Relaxed structures: HfTiO4

Films of HfTiO4 with (010) faces were cut to different thicknesses. Each has the bulk's composition, and bare surfaces. Indices refer to the conventional cell of the ordered crystal (Pc). The in-plane lattice was held at the bulk's, and all atoms relaxed.

HfTiO4 (Pc), relaxed in PBEsol:
{"group": "Pc", "cell": {"a": 4.933, "b": 4.946, "c": 5.313, "beta": 96.69}, "sites": [["Hf", "2a", 0.743, 0.284, 0.9645], ["O", "2a", 0.007, 0.4505, 0.2976], ["O", "2a", 0.3776, 0.0484, 0.8899], ["O", "2a", 0.5028, 0.4524, 0.6375], ["O", "2a", 0.8884, 0.056, 0.6602], ["Ti", "2a", 0.2072, 0.2192, 0.5502]]}

The (010) surface of HfTiO4 (Pc), 4.9 Å film, relaxed in PBEsol:
12
Lattice="5.3131 0 0 -0.5748 4.8989 0 0 0 17.4745" pbc="T T F"
O 1.287 0.102 6.656
O 3.687 2.794 6.656
Ti -0.457 3.898 7.501
Hf 2.487 1.448 7.637
O 4.144 0.289 8.189
O 0.829 2.608 8.189
O 1.488 0.289 9.285
O 3.486 2.608 9.286
Hf -0.17 1.448 9.838
Ti 2.199 3.898 9.974
O 3.943 0.103 10.818
O 1.03 2.794 10.818

The (010) surface of HfTiO4 (Pc), 9.9 Å film, relaxed in PBEsol:
24
Lattice="5.3131 0 0 -0.5748 4.8989 0 0 0 22.4206" pbc="T T F"
O 4.051 2.787 6.545
O 1.55 0.038 6.562
Hf 2.823 1.36 7.478
Ti -0.321 4.001 7.482
O 4.406 0.453 8.216
O 2.746 2.892 8.749
O 0.186 2.948 8.931
O 1.659 0.48 9.053
Ti 1.793 3.797 9.924
Hf -0.035 1.212 10.114
O 3.095 4.839 10.917
O 1.423 2.374 11.093
O 4.08 2.374 11.328
O 0.439 4.839 11.504
Hf 2.622 1.212 12.306
Ti 4.45 3.797 12.497
O 4.316 0.48 13.368
O 2.842 2.948 13.489
O 0.089 2.892 13.672
O 1.75 0.453 14.205
Hf 0.167 1.36 14.942
Ti 2.336 4.001 14.939
O 4.206 0.038 15.859
O 1.394 2.787 15.876

The (010) surface of HfTiO4 (Pc), 14.8 Å film, relaxed in PBEsol:
36
Lattice="5.3131 0 0 -0.5748 4.8989 0 0 0 27.3667" pbc="T T F"
O 1.578 0.074 6.552
O 4.054 2.838 6.559
Hf 2.845 1.403 7.487
Ti -0.283 4.042 7.482
O 4.419 0.473 8.208
O 2.839 2.878 8.829
O 0.26 2.946 8.895
O 1.659 0.487 9.034
Ti 1.814 3.817 9.922
Hf -0.022 1.241 10.111
O 3.105 4.893 10.894
O 1.465 2.383 11.095
O 4.195 2.416 11.429
O 0.435 4.814 11.442
Hf 2.638 1.213 12.282
Ti 4.554 3.824 12.6
O 4.346 0.484 13.398
O 2.844 2.991 13.452
O 0.188 2.991 13.915
O 1.689 0.484 13.969
Ti 1.898 3.824 14.767
Hf -0.019 1.213 15.085
O 1.539 2.416 15.937
O 3.092 4.814 15.924
O 4.121 2.383 16.272
O 0.449 4.893 16.473
Hf 2.634 1.241 17.256
Ti 4.471 3.817 17.445
O 4.316 0.487 18.333
O 0.182 2.878 18.537
O 2.917 2.946 18.472
O 1.762 0.473 19.159
Hf 0.189 1.403 19.88
Ti 2.374 4.042 19.884
O 4.235 0.074 20.815
O 1.397 2.838 20.808
